Crystal record: CsRbMgSe2 (I-4m2)

CsRbMgSe2 was derived from CsNaMgSe2 (I-4m2) by replacing Na by Rb.

How was it computed?
HSE06: hybrid DFT (VASP), gave the structure
r2SCAN: meta-GGA DFT (VASP), relaxed for itself
PET-OMAD-S: machine-learned potential, relaxed for itself

Computing times, on virtual CPUs of a shared Intel Xeon server
Method | k-points | One run
HSE06 (VASP) | 3×3×3 | 3.9 min on 1 CPU
r2SCAN (VASP) | 6×6×6 | 2.4 min on 1 CPU
r2SCAN+rVV10 (VASP) | 6×6×6 | 2.9 min on 2 CPUs
HSE12 (VASP) | 3×3×3 | 2.2 min on 1 CPU
HSE06+BSE (VASP) | 6×6×6 | 44 min on 16 CPUs
PET-OMAD-S | n/a | under 1 s on 1 CPU
One run is the wall time to compute the 5-atom cell from scratch, at fixed geometry with those k-points, plus any analysis of its bands, orbitals and charges, which differs between methods. Semilocal runs correct the energies, forces and stresses of HSE06 (VASP) for a coarse k-mesh, and a single run's time leaves them out. The time of a method with +BSE in its name includes its semilocal bands and screening, but not the run whose gap it borrows.

A machine-learned potential finds that this structure, once disturbed, distorts and gains at least 297 meV per atom. Optical values are for the mean permittivity over polarisations, from direct transitions, broadened by 0.1 eV or more, and lack excitons, local fields and phonons. They have a k-mesh of their own (12×12×12), which can leave them a few per cent off. For HSE06 they come from its own bands, often on a coarser mesh. The onset of absorption is not the band gap. In tests on known crystals, it was typically 23% too low in PBEsol and 8% too low in r2SCAN, but 9% too high with the hybrid HSE06. In tests on transparent crystals, the index at 589 nm was typically 11% too high in PBEsol and 6% too high in r2SCAN, and 3 or 4% off with the hybrid HSE06. The HSE06 k-mesh is coarse, which can put its gap about 0.1 eV off.

Where are the atoms?
The crystal is tetragonal (I-4m2). Its primitive cell in POSCAR format:
CsRbMgSe2
1.0
0 -4.9934 0
-4.9934 0 0
2.4967 -2.4967 -7.6956
Rb Mg Se Cs
1 1 2 1
Direct
0.25 0.25 0.5
0.75 0.75 0.5
0.3569 0.6431 0.2862
0.6431 0.3569 0.7138
0 0 0

What is known of its stability?
At 0 K, PBEsol in the program VASP finds it unstable, with imaginary vibration at the zone centre (down to 70i cm⁻¹).

What does the calculation predict?
Property | Method and value
Band gap (eV) | HSE06 gives 1.99, r2SCAN gives 1.58
Formation energy (eV/atom) | HSE06 gives −0.910, r2SCAN gives −0.992, PET-OMAD-S gives −0.832
Volume per atom (Å³) | HSE06 gives 38.38, r2SCAN gives 37.96, PET-OMAD-S gives 36.07
Onset of strong absorption (10 per μm), in eV | HSE06 gives 3.14, r2SCAN gives 2.78
Reflectance at 589 nm (%) | HSE06 gives 14.7, r2SCAN gives 16.9
Refractive index at 589 nm | HSE06 gives 2.24, r2SCAN gives 2.39

In HSE06 the gap is indirect; the valence edge is mainly Se p; the conduction edge is mainly Mg s, Se s and Se p. Local-orbital LDA in the program SIESTA disagrees on the band gap, giving 0.99 eV.